Trigonal YLiSe2 from first principles

YLiSe2 was built from YAgSe2 (P-3m1) by replacing Ag by Li.

Method
VASP relaxed the cell in PBEsol, with PBE PAW potentials (Li_sv, Se, Y_sv), a 520 eV cutoff, Gaussian smearing of 0.02 eV. That geometry also served for the hybrid HSE06 (VASP).

Computing times, on virtual CPUs of a shared Intel Xeon server
Method | k-points | One run
PBEsol (VASP) | 8×8×4 | 27 s on 1 CPU
r2SCAN (VASP) | 8×8×4 | 71 s on 1 CPU
mTASK (VASP) | 8×8×4 | 8.7 min on 1 CPU
r2SCANh (VASP) | 5×5×3 | 4.7 min on 2 CPUs
HSE06 (VASP) | 5×5×3 | 4 min on 2 CPUs
One run is the wall time to compute the 4-atom cell from scratch, at fixed geometry with those k-points, plus any analysis of its bands, orbitals and charges, which differs between methods.

For the thermal conductivity, force constants were fitted to randomly displaced supercells, with k-meshes of their own, for the phonons' Boltzmann equation with three-phonon, four-phonon and isotope scattering. The crystal is perfect, ordered and at its 0 K volume, and conduction and scattering by electrons are left out. With PBEsol, half of about 90 measured crystals came within a fifth and nine in ten within a factor of 1.7, not counting the softest and most anharmonic, for which no value is given. Heat that tunnels between modes is added, by Wigner's formula. Where vibrations are sensitive to thermal motion, as here, PBEsol has typically come out a sixth too low. A learned potential lacks long-range dipole forces, and is typically 10 to 25% from DFT.

Properties
Band gap (eV): PBEsol gives 1.35, HSE06 gives 2.29
Formation energy (eV/atom): PBEsol gives −1.692
Volume per atom (Å³): PBEsol gives 22.44
Mean lattice thermal conductivity at 300 K (W/(m K)): PBEsol gives 2.81

In PBEsol the gap is indirect; the valence edge is mainly Se p; the conduction edge is mainly Y d. mTASK in the program VASP disagrees on the band gap, giving 2.89 eV.

Stability
At 0 K, PBEsol finds no imaginary vibration at the zone centre.

Structure
The crystal is trigonal (P-3m1). Its primitive cell in JSON:
{"lattice_angstrom": [[3.9556, 0.0, 0.0], [-1.9778, 3.4257, 0.0], [0.0, 0.0, 6.6248]], "species": ["Se", "Se", "Y", "Li"], "fractional": [[0.3333, 0.6667, 0.246], [0.6667, 0.3333, 0.754], [0.0, 0.0, 0.5], [0.0, 0.0, 0.0]]}